Crystal record: Ag7In (Fm-3m)

This crystal was modelled from Pt7In (Fm-3m) by replacing Pt by Ag.

The geometry is from r2SCAN (our DFT code, 500 eV cutoff) under symmetry constraints. Values from the hybrid HSE06 (our DFT code) and PBEsol (our DFT code) follow a separate relaxation.

Computing times, on virtual CPUs of a shared AMD EPYC server
Method | k-points | One run
r2SCAN (our DFT code) | 8×8×8 | 37 s on 1 CPU
PBEsol (our DFT code) | 8×8×8 | 21 s on 1 CPU
revTPSS (VASP) | 8×8×8 | not given
mBEEF (VASP) | 8×8×8 | not given
HSEsol+SOC (our DFT code) | 7×7×7 | 2.8 min on 16 CPUs
HSE06 (our DFT code) | 7×7×7 | 39 s on 8 CPUs
One run is the wall time to compute the 8-atom cell from scratch, at fixed geometry with those k-points, plus any analysis of its bands, orbitals and charges, which differs between methods.

The resistivity is only the part that phonons cause in a perfect, ordered crystal, by the Boltzmann equation with harmonic phonons and no thermal expansion. In tests, half of 74 compounds measured 1.1 to 2 times r2SCAN's value, or 1.2 to 2.1 times PBEsol's, in part from their defects. A quarter measured more, carbides often several times as much, and a few about a third less than was computed. HSE06 tends to make a metal's bands too wide and its moments too large, so a GGA is often nearer to measurement. The density of states is a broadened average over interpolated bands, and can be 20% or more from the value at the Fermi level itself.

The crystal is cubic (Fm-3m). Its primitive cell in POSCAR format:
Ag7In
1.0
0 4.1445 4.1445
4.1445 0 4.1445
4.1445 4.1445 0
In Ag
1 7
Direct
0.5 0.5 0.5
0 0 0
0.5 0 0
0.5 0 0.5
0 0.5 0.5
0 0.5 0
0.5 0.5 0
0 0 0.5

Formation energy (eV/atom): r2SCAN gives −0.031, HSE06 gives −0.044, PBEsol gives −0.039
Volume per atom (Å³): r2SCAN gives 17.80, HSE06 gives 18.16, PBEsol gives 17.18
Resistivity from phonons at 300 K (mean over directions), in μΩ cm: r2SCAN gives 4.3, PBEsol gives 3.9
Bulk modulus (GPa): HSE06 gives 87, PBEsol gives 113
Density of states at E_F (states/eV per atom): r2SCAN gives 0.19, HSE06 gives 0.16, PBEsol gives 0.21
Highest phonon at Γ (cm⁻¹): PBEsol gives 174

It has no band gap in r2SCAN, and the states at the Fermi level are mainly Ag s and In p. It has none in HSEsol+SOC or HSE06 either.

At 0 K, r2SCAN finds no imaginary vibration in a supercell of 64 atoms.